Relaxed structures: SrSnS2

In SrSnS2, every Sr atom was replaced by Ca, Ba or Pb. Each began in the structure of SrSnS2, and the atoms and the lattice relaxed within its symmetry.

SrSnS2 (P21/m), relaxed in r2SCAN:
{"group": "P2_1/m", "cell": {"a": 4.355, "b": 4.171, "c": 11.785, "beta": 91.98}, "sites": [["S", "2e", 0.1108, 0.75, 0.1268], ["S", "2e", 0.2627, 0.75, 0.63], ["Sn", "2e", 0.2671, 0.75, 0.8801], ["Sr", "2e", 0.2359, 0.75, 0.3716]]}

CaSnS2 (P4/nmm), relaxed in PBEsol:
{"group": "P4/nmm", "origin": 2, "cell": {"a": 4.029, "c": 11.444}, "sites": [["Ca", "2c", 0.25, 0.25, 0.3754], ["S", "2c", 0.25, 0.25, 0.1305], ["S", "2c", 0.25, 0.25, 0.6227], ["Sn", "2c", 0.25, 0.25, 0.8723]]}

BaSnS2 (P21/m), relaxed in r2SCAN:
{"group": "P2_1/m", "cell": {"a": 4.615, "b": 4.316, "c": 11.949, "beta": 96.35}, "sites": [["Ba", "2e", 0.2894, 0.25, 0.64], ["S", "2e", 0.1016, 0.25, 0.8875], ["S", "2e", 0.2076, 0.25, 0.3717], ["Sn", "2e", 0.2372, 0.25, 0.1248]]}

PbSnS2 (P4/nmm), relaxed in PBEsol:
{"group": "P4/nmm", "origin": 2, "cell": {"a": 4.11, "c": 11.668}, "sites": [["Pb", "2c", 0.25, 0.25, 0.3744], ["S", "2c", 0.25, 0.25, 0.1196], ["S", "2c", 0.25, 0.25, 0.6286], ["Sn", "2c", 0.25, 0.25, 0.8774]]}

CaSnS2 (P21/m), held on the lattice of SrSnS2, relaxed in PBEsol:
{"group": "P2_1/m", "cell": {"a": 4.202, "b": 4.143, "c": 11.77, "beta": 90.62}, "sites": [["Ca", "2e", 0.2424, 0.25, 0.6233], ["S", "2e", 0.1942, 0.25, 0.8589], ["S", "2e", 0.2536, 0.25, 0.3785], ["Sn", "2e", 0.2266, 0.25, 0.1379]]}

CaSnS2 (P21/m), held on the lattice of SrSnS2, relaxed in r2SCAN:
{"group": "P2_1/m", "cell": {"a": 4.355, "b": 4.171, "c": 11.785, "beta": 92.01}, "sites": [["Ca", "2e", 0.2284, 0.75, 0.3786], ["S", "2e", 0.1361, 0.75, 0.1462], ["S", "2e", 0.2677, 0.75, 0.622], ["Sn", "2e", 0.2491, 0.75, 0.8612]]}
